Relaxed structures: MnTe

Biaxial strain was applied to MnTe in the (0001) plane. Positive strain is tensile. The atoms and the rest of the lattice relaxed, so that the only stress is the imposed one.

MnTe (P63/mmc), spin-polarized, relaxed in PBEsol (VASP):
{"group": "P6_3/mmc", "cell": {"a": 3.978, "c": 12.912}, "sites": [["Mn", "4f", "1/3", "2/3", 0.6294], ["Te", "2a", 0, 0, 0], ["Te", "2c", "1/3", "2/3", 0.25]]}

MnTe (P63/mmc), +1.2% biaxial strain in the (0001) plane, spin-polarized, relaxed in PBEsol (VASP):
{"group": "P6_3/mmc", "cell": {"a": 4.026, "c": 12.785}, "sites": [["Mn", "4f", "1/3", "2/3", 0.6294], ["Te", "2a", 0, 0, 0], ["Te", "2c", "1/3", "2/3", 0.25]]}

MnTe (P63/mmc), +2.4% biaxial strain in the (0001) plane, spin-polarized, relaxed in PBEsol (VASP):
{"group": "P6_3/mmc", "cell": {"a": 4.073, "c": 12.652}, "sites": [["Mn", "4f", "1/3", "2/3", 0.6293], ["Te", "2a", 0, 0, 0], ["Te", "2c", "1/3", "2/3", 0.25]]}

MnTe (P63/mmc), +3.6% biaxial strain in the (0001) plane, spin-polarized, relaxed in PBEsol (VASP):
{"group": "P6_3/mmc", "cell": {"a": 4.121, "c": 12.518}, "sites": [["Mn", "4f", "1/3", "2/3", 0.6292], ["Te", "2a", 0, 0, 0], ["Te", "2c", "1/3", "2/3", 0.25]]}

MnTe (P63/mmc), +3.6% biaxial strain in the (0001) plane, other dimensions held, spin-polarized, relaxed in PBEsol (VASP):
{"group": "P6_3/mmc", "cell": {"a": 4.121, "c": 12.915}, "sites": [["Mn", "4f", "1/3", "2/3", 0.6287], ["Te", "2a", 0, 0, 0], ["Te", "2c", "1/3", "2/3", 0.25]]}
